Relaxed structures: TiCu2In

In TiCu2In, every Cu atom was replaced by Rh, Ag or Au. Each began in the structure of TiCu2In, and the atoms and the lattice relaxed within its symmetry.

TiRh2In (Fm-3m), unstable to distortion according to a learned potential, relaxed in PBEsol (VASP):
{"group": "Fm-3m", "cell": {"a": 6.253}, "sites": [["In", "4a", 0, 0, 0], ["Rh", "8c", 0.25, 0.25, 0.25], ["Ti", "4b", 0, 0, 0.5]]}

TiRh2In (Fm-3m), unstable to distortion according to a learned potential, relaxed in LDA (Quantum ESPRESSO):
{"group": "Fm-3m", "cell": {"a": 6.196}, "sites": [["In", "4a", 0, 0, 0], ["Rh", "8c", 0.25, 0.25, 0.25], ["Ti", "4b", 0, 0, 0.5]]}

TiAg2In (Fm-3m), relaxed in LDA (Quantum ESPRESSO):
{"group": "Fm-3m", "cell": {"a": 6.466}, "sites": [["Ag", "8c", 0.25, 0.25, 0.25], ["In", "4a", 0, 0, 0], ["Ti", "4b", 0, 0, 0.5]]}

TiRh2In (Fm-3m), held on the lattice of TiCu2In, relaxed in PBEsol (VASP):
{"group": "Fm-3m", "cell": {"a": 6.165}, "sites": [["In", "4a", 0, 0, 0], ["Rh", "8c", 0.25, 0.25, 0.25], ["Ti", "4b", 0, 0, 0.5]]}

TiRh2In (Fm-3m), held on the lattice of TiCu2In, relaxed in LDA (Quantum ESPRESSO):
{"group": "Fm-3m", "cell": {"a": 6.084}, "sites": [["In", "4a", 0, 0, 0], ["Rh", "8c", 0.25, 0.25, 0.25], ["Ti", "4b", 0, 0, 0.5]]}
